Relaxed structures: K2PuCl6

In K2PuCl6, a fraction x of the K atoms was replaced by Na. Every composition used one cell of 9 atoms with 2 of these sites, and the atoms and the lattice relaxed.

K2PuCl6 (C2/m), spin-polarized, relaxed in PBEsol (VASP):
{"group": "C2/m", "cell": {"a": 12.554, "b": 7.141, "c": 7.348, "beta": 125.73}, "sites": [["Cl", "4i", 0.2432, 0, 0.1543], ["Cl", "8j", 0.0475, 0.2506, 0.2885], ["K", "4i", 0.2439, 0, 0.7299], ["Pu", "2a", 0, 0, 0]]}

K2PuCl6 (C2/m), spin-polarized, relaxed in r2SCAN (VASP):
{"group": "C2/m", "cell": {"a": 12.602, "b": 7.207, "c": 7.414, "beta": 125.82}, "sites": [["Cl", "4i", 0.2449, 0, 0.1565], ["Cl", "8j", 0.0468, 0.2505, 0.288], ["K", "4i", 0.2436, 0, 0.7309], ["Pu", "2a", 0, 0, 0]]}

Na2PuCl6 (C2/m), spin-polarized, relaxed in PBEsol (VASP):
{"group": "C2/m", "cell": {"a": 12.03, "b": 7.237, "c": 6.716, "beta": 120.47}, "sites": [["Cl", "4i", 0.2279, 0, 0.0622], ["Cl", "8j", 0.0736, 0.2468, 0.3188], ["Na", "4i", 0.2461, 0, 0.6723], ["Pu", "2a", 0, 0, 0]]}

Na2PuCl6 (C2/m), spin-polarized, relaxed in r2SCAN (VASP):
{"group": "C2/m", "cell": {"a": 11.901, "b": 7.327, "c": 6.749, "beta": 119.5}, "sites": [["Cl", "4i", 0.2298, 0, 0.0529], ["Cl", "8j", 0.0743, 0.2454, 0.3185], ["Na", "4i", 0.2455, 0, 0.6635], ["Pu", "2a", 0, 0, 0]]}
